Relaxed structures: W3MoC2

One point defect at a time was put into W3MoC2: C vacancy (site 3 of 4); W vacancy (site 1 of 3). The perfect cell has 36 atoms. Its lattice was held, and the atoms relaxed.

W3MoC2 (P2/m), relaxed in r2SCAN:
{"group": "P2/m", "cell": {"a": 7.041, "b": 3.017, "c": 7.064, "beta": 96.67}, "sites": [["C", "1a", 0, 0, 0], ["C", "1e", 0.5, 0.5, 0], ["C", "1f", 0, 0.5, 0.5], ["C", "1g", 0.5, 0, 0.5], ["Mo", "2m", 0.0511, 0, 0.7075], ["W", "2m", 0.4512, 0, 0.7912], ["W", "2n", 0.2081, 0.5, 0.0522], ["W", "2n", 0.2903, 0.5, 0.4501]]}

W3MoC2 (P2/m), relaxed in PBEsol:
{"group": "P2/m", "cell": {"a": 7.014, "b": 3.004, "c": 7.027, "beta": 96.39}, "sites": [["C", "1a", 0, 0, 0], ["C", "1e", 0.5, 0.5, 0], ["C", "1f", 0, 0.5, 0.5], ["C", "1g", 0.5, 0, 0.5], ["Mo", "2m", 0.0504, 0, 0.7073], ["W", "2m", 0.4511, 0, 0.7914], ["W", "2n", 0.208, 0.5, 0.0516], ["W", "2n", 0.2905, 0.5, 0.4502]]}

W3MoC2 (P2/m), relaxed in r2SCAN+D3(BJ):
{"group": "P2/m", "cell": {"a": 7.02, "b": 3.007, "c": 7.041, "beta": 96.68}, "sites": [["C", "1a", 0, 0, 0], ["C", "1e", 0.5, 0.5, 0], ["C", "1f", 0, 0.5, 0.5], ["C", "1g", 0.5, 0, 0.5], ["Mo", "2m", 0.0512, 0, 0.7077], ["W", "2m", 0.4509, 0, 0.791], ["W", "2n", 0.2083, 0.5, 0.0523], ["W", "2n", 0.2902, 0.5, 0.4499]]}

A neutral C vacancy (site 3 of 4) in W3MoC2 (P2/m), 36-atom cell, relaxed in r2SCAN:
{"group": "P2/m", "cell": {"a": 7.041, "b": 9.052, "c": 7.064, "beta": 96.67}, "sites": [["C", "1a", 0, 0, 0], ["C", "1e", 0.5, 0.5, 0], ["C", "1f", 0, 0.5, 0.5], ["C", "2i", 0, 0.3335, 0], ["C", "2j", 0.5, 0.1654, 0], ["C", "2k", 0, 0.1647, 0.5], ["C", "2l", 0.5, 0.3312, 0.5], ["Mo", "2m", 0.0544, 0, 0.7067], ["Mo", "4o", 0.0483, 0.332, 0.7071], ["W", "2m", 0.4583, 0, 0.7845], ["W", "2n", 0.2091, 0.5, 0.0524], ["W", "2n", 0.2903, 0.5, 0.4496], ["W", "4o", 0.2085, 0.166, 0.0521], ["W", "4o", 0.2929, 0.1603, 0.4493], ["W", "4o", 0.4518, 0.3312, 0.7896]]}

A neutral C vacancy (site 3 of 4) in W3MoC2 (P2/m), 36-atom cell, relaxed in PBEsol:
{"group": "P2/m", "cell": {"a": 7.014, "b": 9.011, "c": 7.027, "beta": 96.39}, "sites": [["C", "1a", 0, 0, 0], ["C", "1e", 0.5, 0.5, 0], ["C", "1f", 0, 0.5, 0.5], ["C", "2i", 0, 0.3335, 0], ["C", "2j", 0.5, 0.165, 0], ["C", "2k", 0, 0.165, 0.5], ["C", "2l", 0.5, 0.3309, 0.5], ["Mo", "2m", 0.0534, 0, 0.7066], ["Mo", "4o", 0.0478, 0.3321, 0.7069], ["W", "2m", 0.4577, 0, 0.7846], ["W", "2n", 0.2089, 0.5, 0.0517], ["W", "2n", 0.2907, 0.5, 0.4498], ["W", "4o", 0.2083, 0.1661, 0.0513], ["W", "4o", 0.2928, 0.1604, 0.45], ["W", "4o", 0.4516, 0.3312, 0.7899]]}

A neutral C vacancy (site 3 of 4) in W3MoC2 (P2/m), 36-atom cell, relaxed in r2SCAN+D3(BJ):
{"group": "P2/m", "cell": {"a": 7.02, "b": 9.022, "c": 7.041, "beta": 96.68}, "sites": [["C", "1a", 0, 0, 0], ["C", "1e", 0.5, 0.5, 0], ["C", "1f", 0, 0.5, 0.5], ["C", "2i", 0, 0.3335, 0], ["C", "2j", 0.5, 0.1653, 0], ["C", "2k", 0, 0.1648, 0.5], ["C", "2l", 0.5, 0.3313, 0.5], ["Mo", "2m", 0.0545, 0, 0.7069], ["Mo", "4o", 0.0486, 0.332, 0.7073], ["W", "2m", 0.4579, 0, 0.784], ["W", "2n", 0.2093, 0.5, 0.0524], ["W", "2n", 0.2901, 0.5, 0.4493], ["W", "4o", 0.2087, 0.166, 0.0522], ["W", "4o", 0.2929, 0.1601, 0.4494], ["W", "4o", 0.4514, 0.3312, 0.7895]]}

A neutral W vacancy (site 1 of 3) in W3MoC2 (P2/m), 36-atom cell, relaxed in r2SCAN:
35
Lattice="-0.7991 0 6.9954 7.0636 0 -0.0195 0 9.0515 0" pbc="T T T"
C 7.054 6.034 -0.02
Mo 4.989 0.014 0.364
Mo 4.989 3.003 0.364
Mo 4.954 6.034 0.369
W 0.203 1.509 1.372
W 0.202 4.549 1.482
W 0.202 7.52 1.482
W 2.951 1.509 1.984
W 2.948 4.524 2.023
W 2.948 7.545 2.023
W 5.256 0.054 3.103
W 5.256 2.964 3.103
W 5.235 6.034 3.139
C 3.144 0.003 3.462
C 3.144 3.014 3.462
C 6.651 4.519 3.511
C 3.139 6.034 3.509
C 6.651 7.549 3.511
C -0.404 1.509 3.572
W 1.021 0.023 3.825
W 1.021 2.994 3.825
W 1.038 6.034 3.881
W 3.179 1.509 4.907
W 3.357 4.488 4.954
W 3.357 7.581 4.954
W 6.058 4.521 5.559
W 6.058 7.547 5.559
Mo 1.295 3.048 6.639
Mo 1.306 6.034 6.637
Mo 1.295 9.021 6.639
C 2.729 1.509 6.948
C -0.796 3.021 6.968
C 2.731 4.518 6.979
C 2.731 7.551 6.979
C -0.796 9.047 6.968

A neutral W vacancy (site 1 of 3) in W3MoC2 (P2/m), 36-atom cell, relaxed in PBEsol:
35
Lattice="-0.7784 0 6.9706 7.0272 0 -0.0027 0 9.0111 0" pbc="T T T"
C 7.022 6.007 0
Mo 4.96 0.012 0.365
Mo 4.96 2.992 0.365
Mo 4.93 6.007 0.369
W 0.2 1.502 1.382
W 0.2 4.519 1.473
W 0.2 7.496 1.473
W 2.943 1.502 1.992
W 2.939 4.502 2.022
W 2.939 7.513 2.022
W 5.238 0.048 3.11
W 5.238 2.956 3.11
W 5.218 6.007 3.14
C 3.137 0.004 3.463
C 3.137 3 3.463
C 6.628 4.499 3.511
C 3.13 6.007 3.499
C 6.628 7.516 3.511
C -0.397 1.502 3.575
W 1.027 0.022 3.819
W 1.027 2.982 3.819
W 1.041 6.007 3.864
W 3.197 1.502 4.904
W 3.343 4.474 4.943
W 3.343 7.541 4.943
W 6.044 4.5 5.553
W 6.044 7.515 5.553
Mo 1.304 3.027 6.626
Mo 1.316 6.007 6.622
Mo 1.304 8.987 6.626
C 6.247 0.011 6.931
C 2.73 1.502 6.937
C 6.247 2.992 6.931
C 2.733 4.498 6.962
C 2.733 7.517 6.962

A neutral W vacancy (site 1 of 3) in W3MoC2 (P2/m), 36-atom cell, relaxed in r2SCAN+D3(BJ):
35
Lattice="-0.7971 0 6.9746 7.0406 0 -0.02 0 9.022 0" pbc="T T T"
Mo 4.974 0.015 0.361
Mo 4.974 2.992 0.361
Mo 4.94 6.015 0.367
W 0.203 1.504 1.374
W 0.201 4.531 1.477
W 0.201 7.499 1.477
W 2.939 1.504 1.978
W 2.937 4.509 2.014
W 2.937 7.521 2.014
W 5.238 0.055 3.096
W 5.238 2.952 3.096
W 5.218 6.015 3.127
C 3.133 0.003 3.452
C 3.133 3.005 3.452
C 6.63 4.504 3.499
C 3.128 6.015 3.497
C 6.63 7.525 3.499
C -0.404 1.504 3.575
W 1.02 0.023 3.818
W 1.02 2.984 3.818
W 1.036 6.015 3.869
W 3.18 1.504 4.894
W 3.345 4.475 4.94
W 3.345 7.555 4.94
W 6.037 4.505 5.539
W 6.037 7.525 5.539
Mo 1.288 3.036 6.618
Mo 1.299 6.015 6.616
Mo 1.288 8.993 6.618
C 6.245 0.003 6.922
C 2.718 1.504 6.927
C 6.245 3.004 6.922
C 2.721 4.503 6.957
C 6.234 6.015 6.954
C 2.721 7.526 6.957
